Ru2TiCN2 (I4/mmm)

This crystal was modelled from Hf2TiCN2 (I4/mmm; itself made from HfN by substitution) by replacing Hf by Ru.

Method
The geometry is from r2SCAN (VASP, 520 eV cutoff) under symmetry constraints. Values from PBEsol (VASP) and the machine-learned potential PET-OMat-S follow a separate relaxation.

Computing times, on virtual CPUs of a shared Intel Xeon server
Method | k-points | One run
r2SCAN (VASP) | 12×12×12 | not given
r2SCAN (GPAW) | 12×12×12 | 26 min on 8 CPUs
PBEsol (VASP) | 12×12×12 | not given
LAK (VASP) | 12×12×12 | not given
PET-OMat-S | n/a | under 1 s on 1 CPU
One run is the wall time to compute the 6-atom cell from scratch, at fixed geometry with those k-points, plus any analysis of its bands, orbitals and charges, which differs between methods.

A machine-learned potential finds that this structure, once disturbed, distorts and gains at least 89 meV per atom. The formation energy's elemental references include diamond-cubic C. The density of states is a broadened average over interpolated bands, and can be 20% or more from the value at the Fermi level itself.

Properties
Formation energy (eV/atom): r2SCAN gives 0.009, PBEsol gives 0.022, PET-OMat-S gives 0.065
Volume per atom (Å³): r2SCAN gives 9.87, PBEsol gives 9.60, PET-OMat-S gives 9.89
Density of states at E_F (states/eV per atom): r2SCAN gives 1.04, PBEsol gives 1.04
Highest phonon at Γ (cm⁻¹): PBEsol gives 757, PET-OMat-S gives 784

It has no band gap in r2SCAN, and the states at the Fermi level are mainly Ru d.

Stability
At 0 K, PBEsol finds it unstable, with imaginary vibration at the zone centre (down to 174i cm⁻¹).

Structure
Tetragonal, I4/mmm (No. 139), with a = 3.064 Å, c = 12.616 Å
C 2b (0, 0, 1/2)
N 4e (0, 0, 0.1717)
Ti 2a (0, 0, 0)
Ru 4e (0, 0, 0.3419)